Trigonal GaAl5N6 from first principles

The starting structure is that of AlN (P6_3/mmc), with 1/6 of the Al replaced by Ga in one ordered arrangement.

How was it computed?
We optimised the atoms and lattice with plane-wave PBE in VASP, keeping the symmetry. We then ran the hybrid HSE06@PBE (GPAW) on the result. For comparison we relaxed it with the machine-learned potential MACE-MPA-0+D3(BJ).

Computing times, on virtual CPUs of a shared server
Method | k-points | One run
PBE (VASP) | 6×6×6 | not given
mBJ (VASP) | 6×6×6 | not given
HSE06@PBE (GPAW) | 3×3×3 | 92 s on 2 CPUs
MACE-MPA-0+D3(BJ) | n/a | under 1 s on 1 CPU
One run is the wall time to compute the 12-atom cell from scratch, at fixed geometry with those k-points, plus any analysis of its bands, orbitals and charges, which differs between methods.

A machine-learned potential finds that this structure, once disturbed, distorts and gains at least 149 meV per atom.

What does the calculation predict?
Method | Band gap (eV) | Formation energy (eV/atom) | Volume per atom (Å³) | Bulk modulus (GPa)
PBE | 2.76 | −1.102 | 10.21 | n/a
HSE06@PBE | 3.99 | n/a | n/a | n/a
MACE-MPA-0+D3(BJ) | n/a | −1.264 | 9.91 | 227

In PBE the gap is direct; the valence edge is mainly N p.

What is known of its stability?
At 0 K, MACE-MPA-0+D3(BJ) finds it unstable, with imaginary vibration at the zone centre (down to 30i cm⁻¹).

Where are the atoms?
The crystal is trigonal (R32). Its primitive cell in POSCAR format:
GaAl5N6
1.0
2.8713 1.6578 4.2911
-2.8713 1.6578 4.2911
0 -3.3155 4.2911
N Al Ga
6 5 1
Direct
0 0 0
0.5 0.839 0.161
0.6707 0.6707 0.6707
0.161 0.5 0.839
0.3293 0.3293 0.3293
0.839 0.161 0.5
0.1671 0.1671 0.1671
0.3328 0.6672 0
0.8329 0.8329 0.8329
0 0.3328 0.6672
0.6672 0 0.3328
0.5 0.5 0.5